Relaxed structures: PtNi3Al6

Films of PtNi3Al6 with (11-20) faces were cut to different thicknesses. Each has the bulk's composition, and bare surfaces. The in-plane lattice was held at the bulk's, and all atoms relaxed.

PtNi3Al6 (P3m1), relaxed in r2SCAN:
{"group": "P3m1", "cell": {"a": 4.064, "c": 9.907}, "sites": [["Al", "1a", 0, 0, 0.1668], ["Al", "1a", 0, 0, 0.6827], ["Al", "1b", "1/3", "2/3", 0.3163], ["Al", "1b", "1/3", "2/3", 0.8255], ["Al", "1c", "2/3", "1/3", 0.5136], ["Al", "1c", "2/3", "1/3", 0.998], ["Ni", "1a", 0, 0, 0.9259], ["Ni", "1b", "1/3", "2/3", 0.0691], ["Ni", "1b", "1/3", "2/3", 0.5802], ["Pt", "1a", 0, 0, 0.4219]]}

PtNi3Al6 (P3m1), relaxed in PBEsol:
{"group": "P3m1", "cell": {"a": 4.059, "c": 9.9}, "sites": [["Al", "1a", 0, 0, 0.1671], ["Al", "1a", 0, 0, 0.683], ["Al", "1b", "1/3", "2/3", 0.3161], ["Al", "1b", "1/3", "2/3", 0.8252], ["Al", "1c", "2/3", "1/3", 0.5138], ["Al", "1c", "2/3", "1/3", 0.9978], ["Ni", "1a", 0, 0, 0.9262], ["Ni", "1b", "1/3", "2/3", 0.0688], ["Ni", "1b", "1/3", "2/3", 0.5796], ["Pt", "1a", 0, 0, 0.4225]]}

The (11-20) surface of PtNi3Al6 (P3m1), 4.1 Å film, relaxed in r2SCAN:
20
Lattice="9.9077 0 0 0 7.0383 0 0 0 15.0296" pbc="T T F"
Al 4.93 5.929 6.42
Al 6.729 1.185 6.538
Al 8.226 3.446 6.543
Pt 5.721 3.511 6.477
Al 9.887 5.847 6.451
Al 1.728 1.24 6.597
Ni 4.197 1.232 6.605
Ni 9.193 1.182 6.607
Ni 0.716 3.465 6.626
Al 3.165 3.463 6.614
Ni 9.193 4.701 8.422
Al 1.728 4.759 8.433
Ni 4.197 4.751 8.425
Ni 0.716 6.984 8.404
Al 3.165 6.982 8.415
Al 6.729 4.704 8.491
Al 8.226 6.965 8.487
Al 9.887 2.328 8.578
Al 4.93 2.41 8.61
Pt 5.721 7.03 8.552

The (11-20) surface of PtNi3Al6 (P3m1), 4.1 Å film, relaxed in PBEsol:
20
Lattice="9.9007 0 0 0 7.0309 0 0 0 15.0296" pbc="T T F"
Al 9.888 5.838 6.431
Al 4.917 5.925 6.399
Al 6.726 1.181 6.531
Al 8.219 3.442 6.528
Pt 5.71 3.506 6.487
Al 1.734 1.232 6.577
Ni 4.198 1.237 6.615
Ni 9.192 1.179 6.618
Ni 0.714 3.458 6.636
Al 3.157 3.47 6.592
Ni 9.192 4.695 8.412
Ni 4.198 4.752 8.415
Ni 0.714 6.974 8.394
Al 3.157 6.985 8.438
Al 1.734 4.747 8.453
Al 6.726 4.697 8.499
Pt 5.71 7.021 8.543
Al 8.219 6.957 8.501
Al 9.888 2.323 8.599
Al 4.917 2.409 8.631

The (11-20) surface of PtNi3Al6 (P3m1), 6.1 Å film, relaxed in r2SCAN:
30
Lattice="9.9077 0 0 0 7.0383 0 0 0 17.0593" pbc="T T F"
Al 4.854 5.894 6.42
Al 6.762 1.2 6.49
Al 3.142 3.48 6.545
Pt 5.698 3.518 6.542
Al 8.226 3.453 6.53
Al 0.018 5.86 6.518
Al 1.744 1.225 6.565
Ni 4.194 1.186 6.579
Ni 9.227 1.174 6.611
Ni 0.714 3.507 6.623
Al 3.167 0.004 8.53
Al 0.01 2.336 8.53
Al 4.833 2.357 8.53
Al 1.73 4.706 8.53
Al 6.755 4.677 8.53
Ni 9.185 4.71 8.53
Ni 4.154 4.754 8.53
Ni 0.758 7.003 8.53
Pt 5.756 7.001 8.53
Al 8.252 7.033 8.53
Ni 9.227 1.174 10.448
Ni 0.714 3.507 10.436
Al 1.744 1.225 10.494
Ni 4.194 1.186 10.48
Al 3.142 3.48 10.514
Pt 5.698 3.518 10.517
Al 8.226 3.453 10.53
Al 0.018 5.86 10.541
Al 6.762 1.2 10.57
Al 4.854 5.894 10.639

The (11-20) surface of PtNi3Al6 (P3m1), 6.1 Å film, relaxed in PBEsol:
30
Lattice="9.9007 0 0 0 7.0309 0 0 0 17.0593" pbc="T T F"
Al 4.846 5.888 6.41
Al 6.757 1.193 6.488
Al 3.138 3.483 6.536
Pt 5.691 3.513 6.54
Al 8.219 3.453 6.526
Al 0.022 5.853 6.508
Al 1.745 1.22 6.561
Ni 4.194 1.188 6.579
Ni 9.221 1.173 6.612
Ni 0.714 3.502 6.623
Al 3.162 0.005 8.53
Al 0.011 2.334 8.53
Al 4.827 2.358 8.53
Al 1.733 4.699 8.53
Al 6.751 4.669 8.53
Ni 9.183 4.707 8.53
Ni 4.158 4.751 8.53
Ni 0.753 6.994 8.53
Pt 5.744 6.992 8.53
Al 8.242 7.024 8.53
Ni 9.221 1.173 10.447
Ni 0.714 3.502 10.436
Al 1.745 1.22 10.498
Ni 4.194 1.188 10.48
Al 3.138 3.483 10.524
Pt 5.691 3.513 10.52
Al 8.219 3.453 10.533
Al 6.757 1.193 10.571
Al 0.022 5.853 10.551
Al 4.846 5.888 10.649

The (11-20) surface of PtNi3Al6 (P3m1), 8.1 Å film, relaxed in r2SCAN:
40
Lattice="9.9077 0 0 0 7.0383 0 0 0 19.0889" pbc="T T F"
Al 4.854 5.892 6.419
Al 1.74 1.234 6.548
Al 6.759 1.198 6.483
Al 8.233 3.445 6.511
Al 3.139 3.478 6.522
Pt 5.696 3.519 6.514
Al 0.02 5.86 6.526
Ni 4.198 1.18 6.565
Ni 9.236 1.179 6.623
Ni 0.706 3.502 6.635
Al 3.156 0.005 8.498
Al 8.243 0.004 8.515
Al 4.83 2.356 8.52
Al 1.738 4.691 8.521
Ni 4.157 4.725 8.541
Al 6.761 4.683 8.48
Al 0.015 2.341 8.573
Ni 9.198 4.697 8.55
Ni 0.749 7.026 8.552
Pt 5.74 7.023 8.557
Ni 4.157 1.206 10.548
Ni 9.198 1.178 10.539
Ni 0.749 3.507 10.536
Pt 5.74 3.503 10.532
Al 0.015 5.86 10.516
Al 1.738 1.172 10.568
Al 6.761 1.164 10.609
Al 3.156 3.524 10.591
Al 8.243 3.523 10.574
Al 4.83 5.875 10.569
Ni 4.198 4.7 12.524
Ni 9.236 4.699 12.466
Al 1.74 4.754 12.541
Ni 0.706 7.021 12.454
Pt 5.696 0 12.575
Al 0.02 2.341 12.563
Al 6.759 4.717 12.606
Al 3.139 6.997 12.567
Al 8.233 6.964 12.577
Al 4.854 2.373 12.67

The (11-20) surface of PtNi3Al6 (P3m1), 8.1 Å film, relaxed in PBEsol:
40
Lattice="9.9007 0 0 0 7.0309 0 0 0 19.0889" pbc="T T F"
Al 4.845 5.886 6.408
Al 1.741 1.229 6.544
Al 6.755 1.193 6.481
Al 8.225 3.444 6.511
Al 3.136 3.48 6.514
Pt 5.688 3.513 6.518
Al 0.024 5.854 6.515
Ni 4.198 1.183 6.568
Ni 9.23 1.178 6.628
Ni 0.706 3.497 6.638
Al 3.151 0.006 8.501
Al 8.235 0.003 8.52
Al 4.824 2.355 8.524
Al 1.74 4.684 8.525
Ni 4.161 4.721 8.539
Al 6.758 4.676 8.484
Ni 9.195 4.692 8.548
Al 0.018 2.338 8.575
Ni 0.745 7.017 8.55
Pt 5.73 7.014 8.552
Ni 9.195 1.177 10.541
Ni 0.745 3.502 10.539
Pt 5.73 3.499 10.537
Al 0.018 5.853 10.514
Al 1.74 1.169 10.564
Ni 4.161 1.206 10.55
Al 6.758 1.161 10.605
Al 3.151 3.521 10.588
Al 8.235 3.519 10.569
Al 4.824 5.87 10.564
Al 1.741 4.744 12.545
Ni 4.198 4.698 12.521
Ni 9.23 4.694 12.461
Ni 0.706 7.013 12.451
Al 0.024 2.338 12.573
Al 6.755 4.708 12.608
Al 3.136 6.996 12.575
Pt 5.688 7.029 12.571
Al 8.225 6.959 12.578
Al 4.845 2.37 12.681
